Hexagonal Au3Sn from first principles

The starting structure is that of Ag3Sn (P-6m2), with Ag replaced by Au.

Structure relaxed by LDA in the program GPAW.

Computing times, on virtual CPUs of a shared server
Method | k-points | One run
LDA (GPAW) | 14×14×4 | 2.5 min on 2 CPUs
LAK (VASP) | 14×14×4 | not given
One run is the wall time to compute the 4-atom cell from scratch, at fixed geometry with those k-points, plus any analysis of its bands, orbitals and charges, which differs between methods.

A machine-learned potential finds that this structure, once disturbed, distorts and gains at least 35 meV per atom. The density of states is a broadened average over interpolated bands, and can be 20% or more from the value at the Fermi level itself. The Fermi velocity is from interpolated bands, which at times puts it 10 to 20% too low.

The crystal is hexagonal (P-6m2). Its primitive cell in JSON:
{"lattice_angstrom": [[3.0069, 0.0, 0.0], [-1.5034, 2.604, 0.0], [0.0, 0.0, 9.4592]], "species": ["Sn", "Au", "Au", "Au"], "fractional": [[0.0, 0.0, 0.0], [0.0, 0.0, 0.5], [0.6667, 0.3333, 0.2599], [0.6667, 0.3333, 0.7401]]}

Method | Formation energy (eV/atom) | Volume per atom (Å³) | Density of states at E_F (states/eV per atom) | Mean Fermi velocity (10⁵ m/s)
LDA | 0.070 | 18.52 | 0.32 | 11.3

It has no band gap in LDA, and the states at the Fermi level are mainly Au d and Au s. The machine-learned potential PET-MAD-S 1.6 has no result, as it relaxes the crystal to another structure.

In LDA it is unstable against its elements.